Relaxed structures: Ag9In2Sn

The amount of Hg in Ag9In2Sn was varied, by putting it in place of one In atom in cells of 36 and 24 atoms. In each cell the atoms and the lattice relaxed.

Ag9In2Sn (P-3m1), relaxed in SCAN (VASP):
{"group": "P-3m1", "cell": {"a": 5.921, "c": 7.201}, "sites": [["Ag", "3f", 0, 0.5, 0.5], ["Ag", "6i", 0.1672, 0.3345, 0.8351], ["In", "2d", "1/3", "2/3", 0.1646], ["Sn", "1b", 0, 0, 0.5]]}

Hg substituting for In in Ag9In2Sn (P-3m1), 16.7% Hg, relaxed in PBEsol (VASP):
{"group": "R3", "cell": {"a": 10.152, "c": 21.603}, "sites": [["Ag", "9b", 0.0003, 0.499, 0.9445], ["Ag", "9b", 0.0003, 0.5, 0.6114], ["Ag", "9b", 0.0005, 0.1674, 0.4995], ["Ag", "9b", 0.0007, 0.8337, 0.0557], ["Ag", "9b", 0.0007, 0.1666, 0.8337], ["Ag", "9b", 0.1664, 0.166, 0.3882], ["Ag", "9b", 0.1665, 0.833, 0.6116], ["Ag", "9b", 0.1667, 0.1661, 0.7223], ["Ag", "9b", 0.167, 0.4991, 0.8332], ["Hg", "3a", 0, 0, 0.6113], ["In", "3a", 0, 0, 0.2779], ["In", "3a", 0, 0, 0.9457], ["In", "9b", 0.0002, 0.3323, 0.7215], ["Sn", "9b", 0.0017, 0.6669, 0.1669]]}

Hg substituting for In in Ag9In2Sn (P-3m1), 25% Hg, relaxed in PBEsol (VASP):
{"group": "P3m1", "cell": {"a": 5.89, "c": 14.271}, "sites": [["Ag", "3d", 0.1671, 0.3341, 0.917], ["Ag", "3d", 0.1673, 0.3346, 0.4171], ["Ag", "3d", 0.3345, 0.1672, 0.0831], ["Ag", "3d", 0.3347, 0.1674, 0.5826], ["Ag", "3d", 0.5002, 0.0003, 0.2502], ["Ag", "3d", 0.5002, 0.0003, 0.75], ["Hg", "1b", "1/3", "2/3", 0.0835], ["In", "1b", "1/3", "2/3", 0.5835], ["In", "1c", "2/3", "1/3", 0.4159], ["In", "1c", "2/3", "1/3", 0.9176], ["Sn", "1a", 0, 0, 0.2497], ["Sn", "1a", 0, 0, 0.7499]]}

Hg substituting for In in Ag9In2Sn (P-3m1), 25% Hg, relaxed in SCAN (VASP):
{"group": "P3m1", "cell": {"a": 5.93, "c": 14.377}, "sites": [["Ag", "3d", 0.1672, 0.3343, 0.917], ["Ag", "3d", 0.1673, 0.3346, 0.4172], ["Ag", "3d", 0.3344, 0.1672, 0.0824], ["Ag", "3d", 0.3344, 0.1672, 0.5823], ["Ag", "3d", 0.501, 0.002, 0.75], ["Ag", "3d", 0.5016, 0.0031, 0.2505], ["Hg", "1b", "1/3", "2/3", 0.0841], ["In", "1b", "1/3", "2/3", 0.5824], ["In", "1c", "2/3", "1/3", 0.4179], ["In", "1c", "2/3", "1/3", 0.9185], ["Sn", "1a", 0, 0, 0.2495], ["Sn", "1a", 0, 0, 0.7494]]}
